Computed properties of ScZr4Ru5 (P4/mmm)

The starting structure is a calculated one from the Open Quantum Materials Database.

We optimised the atoms and lattice with plane-wave r2SCAN in our DFT code, keeping the symmetry. We then ran the hybrid HSE06 (our DFT code) on the result. For comparison we relaxed it with PBEsol (our DFT code) and the machine-learned potential PET-MAD-S 1.6.

Computing times, on virtual CPUs of a shared Intel Xeon server
Method | k-points | One run
r2SCAN (our DFT code) | 10×10×2 | 80 s on 1 CPU
r2SCAN (VASP) | 10×10×2 | not given
PBEsol (our DFT code) | 10×10×2 | 68 s on 1 CPU
MS-PBEl (VASP) | 10×10×2 | not given
r2SCAN (our DFT code, second run) | 10×10×2 | 63 s on 1 CPU
HSE06 (our DFT code) | 10×10×2 | 60 s on 6 CPUs
PET-MAD-S 1.6 | n/a | under 1 s on 1 CPU
One run is the wall time to compute the 10-atom cell from scratch, at fixed geometry with those k-points, plus any analysis of its bands, orbitals and charges, which differs between methods.

HSE06 tends to make a metal's bands too wide and its moments too large, so a GGA is often nearer to measurement. The density of states is a broadened average over interpolated bands, and can be 20% or more from the value at the Fermi level itself.

data_ScZr4Ru5
_symmetry_space_group_name_H-M 'P4/mmm'
_symmetry_Int_Tables_number 123
_cell_length_a 3.251
_cell_length_b 3.251
_cell_length_c 16.235
_cell_angle_alpha 90
_cell_angle_beta 90
_cell_angle_gamma 90
loop_
_atom_site_label
_atom_site_fract_x
_atom_site_fract_y
_atom_site_fract_z
Sc1 0 0 0
Zr1 0 0 0.196
Zr2 0 0 0.3988
Ru1 0.5 0.5 0.5
Ru2 0.5 0.5 0.1017
Ru3 0.5 0.5 0.3003

At 0 K, PBEsol finds no imaginary vibration at the zone centre.

Property | Method and value
Formation energy (eV/atom) | r2SCAN gives −0.738, PBEsol gives −0.645, PET-MAD-S 1.6 gives −0.728
Volume per atom (Å³) | r2SCAN gives 17.16, PBEsol gives 16.71, PET-MAD-S 1.6 gives 17.28
Bulk modulus (GPa) | PBEsol gives 189, PET-MAD-S 1.6 gives 139
Density of states at E_F (states/eV per atom) | r2SCAN gives 0.27, HSE06 gives 0.21, PBEsol gives 0.29
Shear modulus (GPa) | PBEsol gives 85, PET-MAD-S 1.6 gives 67
Debye temperature from elasticity (K) | PBEsol gives 397, PET-MAD-S 1.6 gives 354
Highest phonon at Γ (cm⁻¹) | PBEsol gives 309, PET-MAD-S 1.6 gives 291

It has no band gap in r2SCAN, and the states at the Fermi level are mainly Zr d and Ru d. It has none in HSE06 either.